Ba2CoTl2O6 (Cm)

The starting structure is that of Tl2Ba2CuO6 (I4/mmm), with Cu replaced by Co.

VASP relaxed the atoms and the lattice in PBE+U, with PBE PAW potentials (O, Co, Ba_sv_GW, Tl_d), a 520 eV cutoff, Gaussian smearing of 0.05 eV, U = 3.32 eV on Co d and 6×6×6 k-points along the computed cell's own vectors. r2SCAN was run once at that geometry, with no U, from the same starting spins. The spins are collinear and spin–orbit coupling is left out, so no moment has an orbital part. An atom's moment is the part within a sphere round it, so the atoms' moments needn't add up to the cell's. In a test, such moments on V to Ni lay typically 0.2 to 0.4 μB from measured ordered moments. In a test, a search of spin orders like the one below ended with antiparallel spins for three in four known antiferromagnets, and with parallel ones for seven in eight ferromagnets.

Computing times, on virtual CPUs of a shared Intel Xeon server
Method | k-points | Work | Runs | Total CPU time
PBE+U (VASP) | 6×6×6 | 1 cell of 11 atoms, relaxed | 25 | 21 h
r2SCAN (VASP) | 6×6×6 | 1 cell of 11 atoms, fixed geometry | 1 | 8.9 h
A total includes any relaxation, mostly from another method's geometry, and further runs for band edges, spin states, other properties or references, whose cells and meshes can differ.

The relaxed crystal lies within 0.1 Å of the higher symmetry Imm2. In a test of crystals so near a higher symmetry, about one in twenty had stopped over 1 meV per atom short of its minimum. In a metal, r2SCAN tends to overstate moments. The PBE+U formation energy is against the pure elements, each relaxed by the same method but with no U on Co. It includes the fitted corrections of Wang et al. (2021) that the Materials Project uses: −0.687 eV for each O and −1.638 eV for each Co. In a test on known compounds, such values lay typically 0.05 eV per atom from measured enthalpies, and over 0.18 in one case of ten. It doesn't show whether the crystal is stable against other compounds.

The crystal is monoclinic (Cm). Its 11-atom cell in JSON:
{"lattice_angstrom": [[-0.0247, -3.9179, 0.0], [-3.9703, -0.0247, 0.0], [1.9728, -1.9466, -11.7742]], "species": ["O", "O", "O", "O", "O", "O", "Co", "Ba", "Ba", "Tl", "Tl"], "fractional": [[0.7864, 0.1179, 0.423], [0.2087, 0.6956, 0.5785], [0.3894, 0.621, 0.2271], [0.6157, 0.3947, 0.7744], [0.5025, 0.0131, 0.0008], [0.0024, 0.5134, 0.0008], [0.5025, 0.513, 0.0008], [0.9201, 0.0953, 0.1651], [0.0845, 0.9309, 0.8364], [0.7046, 0.3459, 0.5983], [0.3022, 0.7483, 0.4032]]}

Spin moments in μB, in the same order of atoms:
PBE+U: 0.00 0.00 0.00 0.00 0.06 0.07 2.56 0.00 0.00 0.00 0.00
r2SCAN: −0.01 −0.01 0.01 0.01 0.11 0.12 2.51 0.00 0.00 −0.01 −0.01

Net spin moment of the 11-atom cell: PBE+U gives 2.73 μB, r2SCAN gives 2.75 μB
Formation energy: PBE+U gives −1.851 eV/atom
Volume: PBE+U gives 16.65 Å³ per atom

In PBE+U the state given has parallel spins, and no gap or one of under 0.1 eV. Its spins started with sizes of 4 μB on Co. The crystal was first relaxed from a start with parallel spins, and two other patterns of signs were then tried at that geometry. The first state was taken further. The nearest other had antiparallel spins that cancel, and lay 1 meV per atom of Co above it. So small a difference leaves the true order open. While the symmetry was kept, the lowest of these states had partly filled d levels and no gap. So it was relaxed again with no symmetry, which lets the d orbitals fill otherwise. That lowered it by 58 meV per atom, and gave the structure and values here. The orders weren't compared again. Any distortions of under 0.02 Å were then averaged out. The crystal started in the space group I4/mmm and ended in Cm. That change may belong to this one state at 0 K, and need not be seen in a sample.